Relaxed structures: PbS

In PbS, every Pb atom was replaced by Zn, Sn or Hg. Each began in the structure of PbS, and the atoms and the lattice relaxed within its symmetry.

PbS (Pm-3m), unstable to distortion according to a learned potential, relaxed in LDA (Quantum ESPRESSO):
{"group": "Pm-3m", "cell": {"a": 3.539}, "sites": [["Pb", "1a", 0, 0, 0], ["S", "1b", 0.5, 0.5, 0.5]]}

PbS (Pm-3m), unstable to distortion according to a learned potential, relaxed in mBEEF (VASP):
{"group": "Pm-3m", "cell": {"a": 3.645}, "sites": [["Pb", "1a", 0, 0, 0], ["S", "1b", 0.5, 0.5, 0.5]]}

PbS (Pm-3m), unstable to distortion according to a learned potential, relaxed in rSCAN (GPAW):
{"group": "Pm-3m", "cell": {"a": 3.631}, "sites": [["Pb", "1a", 0, 0, 0], ["S", "1b", 0.5, 0.5, 0.5]]}

ZnS (Pm-3m), unstable to distortion according to a learned potential, relaxed in r2SCAN (VASP):
{"group": "Pm-3m", "cell": {"a": 3.176}, "sites": [["S", "1b", 0.5, 0.5, 0.5], ["Zn", "1a", 0, 0, 0]]}

ZnS (Pm-3m), unstable to distortion according to a learned potential, relaxed in PBEsol (VASP):
{"group": "Pm-3m", "cell": {"a": 3.138}, "sites": [["S", "1b", 0.5, 0.5, 0.5], ["Zn", "1a", 0, 0, 0]]}

ZnS (Pm-3m), unstable to distortion according to a learned potential, relaxed in LDA (Quantum ESPRESSO):
{"group": "Pm-3m", "cell": {"a": 3.105}, "sites": [["S", "1b", 0.5, 0.5, 0.5], ["Zn", "1a", 0, 0, 0]]}

ZnS (Pm-3m), unstable to distortion according to a learned potential, relaxed in mBEEF (VASP):
{"group": "Pm-3m", "cell": {"a": 3.17}, "sites": [["S", "1b", 0.5, 0.5, 0.5], ["Zn", "1a", 0, 0, 0]]}

ZnS (Pm-3m), unstable to distortion according to a learned potential, relaxed in rSCAN (GPAW):
{"group": "Pm-3m", "cell": {"a": 3.171}, "sites": [["S", "1b", 0.5, 0.5, 0.5], ["Zn", "1a", 0, 0, 0]]}

ZnS (Pm-3m), unstable to distortion according to a learned potential, relaxed in HSE06 (VASP):
{"group": "Pm-3m", "cell": {"a": 3.175}, "sites": [["S", "1b", 0.5, 0.5, 0.5], ["Zn", "1a", 0, 0, 0]]}

SnS (Pm-3m), unstable to distortion according to a learned potential, relaxed in r2SCAN (VASP):
{"group": "Pm-3m", "cell": {"a": 3.535}, "sites": [["S", "1b", 0.5, 0.5, 0.5], ["Sn", "1a", 0, 0, 0]]}

SnS (Pm-3m), unstable to distortion according to a learned potential, relaxed in PBEsol (VASP):
{"group": "Pm-3m", "cell": {"a": 3.478}, "sites": [["S", "1b", 0.5, 0.5, 0.5], ["Sn", "1a", 0, 0, 0]]}

SnS (Pm-3m), unstable to distortion according to a learned potential, relaxed in LDA (Quantum ESPRESSO):
{"group": "Pm-3m", "cell": {"a": 3.443}, "sites": [["S", "1b", 0.5, 0.5, 0.5], ["Sn", "1a", 0, 0, 0]]}

SnS (Pm-3m), unstable to distortion according to a learned potential, relaxed in mBEEF (VASP):
{"group": "Pm-3m", "cell": {"a": 3.527}, "sites": [["S", "1b", 0.5, 0.5, 0.5], ["Sn", "1a", 0, 0, 0]]}

SnS (Pm-3m), unstable to distortion according to a learned potential, relaxed in rSCAN (GPAW):
{"group": "Pm-3m", "cell": {"a": 3.529}, "sites": [["S", "1b", 0.5, 0.5, 0.5], ["Sn", "1a", 0, 0, 0]]}

SnS (Pm-3m), unstable to distortion according to a learned potential, relaxed in HSE06 (VASP):
{"group": "Pm-3m", "cell": {"a": 3.521}, "sites": [["S", "1b", 0.5, 0.5, 0.5], ["Sn", "1a", 0, 0, 0]]}

HgS (Pm-3m), unstable to distortion according to a learned potential, relaxed in r2SCAN (VASP):
{"group": "Pm-3m", "cell": {"a": 3.444}, "sites": [["Hg", "1a", 0, 0, 0], ["S", "1b", 0.5, 0.5, 0.5]]}

HgS (Pm-3m), unstable to distortion according to a learned potential, relaxed in PBEsol (VASP):
{"group": "Pm-3m", "cell": {"a": 3.391}, "sites": [["Hg", "1a", 0, 0, 0], ["S", "1b", 0.5, 0.5, 0.5]]}

HgS (Pm-3m), unstable to distortion according to a learned potential, relaxed in LDA (Quantum ESPRESSO):
{"group": "Pm-3m", "cell": {"a": 3.354}, "sites": [["Hg", "1a", 0, 0, 0], ["S", "1b", 0.5, 0.5, 0.5]]}

HgS (Pm-3m), unstable to distortion according to a learned potential, relaxed in mBEEF (VASP):
{"group": "Pm-3m", "cell": {"a": 3.455}, "sites": [["Hg", "1a", 0, 0, 0], ["S", "1b", 0.5, 0.5, 0.5]]}

HgS (Pm-3m), unstable to distortion according to a learned potential, relaxed in rSCAN (GPAW):
{"group": "Pm-3m", "cell": {"a": 3.442}, "sites": [["Hg", "1a", 0, 0, 0], ["S", "1b", 0.5, 0.5, 0.5]]}

HgS (Pm-3m), unstable to distortion according to a learned potential, relaxed in HSE06 (VASP):
{"group": "Pm-3m", "cell": {"a": 3.423}, "sites": [["Hg", "1a", 0, 0, 0], ["S", "1b", 0.5, 0.5, 0.5]]}

HgS (Pm-3m), held on the lattice of PbS, relaxed in r2SCAN (VASP):
{"group": "Pm-3m", "cell": {"a": 3.637}, "sites": [["Hg", "1a", 0, 0, 0], ["S", "1b", 0.5, 0.5, 0.5]]}

HgS (Pm-3m), held on the lattice of PbS, relaxed in PBEsol (VASP):
{"group": "Pm-3m", "cell": {"a": 3.58}, "sites": [["Hg", "1a", 0, 0, 0], ["S", "1b", 0.5, 0.5, 0.5]]}

HgS (Pm-3m), held on the lattice of PbS, relaxed in LDA (Quantum ESPRESSO):
{"group": "Pm-3m", "cell": {"a": 3.539}, "sites": [["Hg", "1a", 0, 0, 0], ["S", "1b", 0.5, 0.5, 0.5]]}

HgS (Pm-3m), held on the lattice of PbS, relaxed in mBEEF (VASP):
{"group": "Pm-3m", "cell": {"a": 3.645}, "sites": [["Hg", "1a", 0, 0, 0], ["S", "1b", 0.5, 0.5, 0.5]]}

HgS (Pm-3m), held on the lattice of PbS, relaxed in rSCAN (GPAW):
{"group": "Pm-3m", "cell": {"a": 3.631}, "sites": [["Hg", "1a", 0, 0, 0], ["S", "1b", 0.5, 0.5, 0.5]]}

HgS (Pm-3m), held on the lattice of PbS, relaxed in HSE06 (VASP):
{"group": "Pm-3m", "cell": {"a": 3.625}, "sites": [["Hg", "1a", 0, 0, 0], ["S", "1b", 0.5, 0.5, 0.5]]}
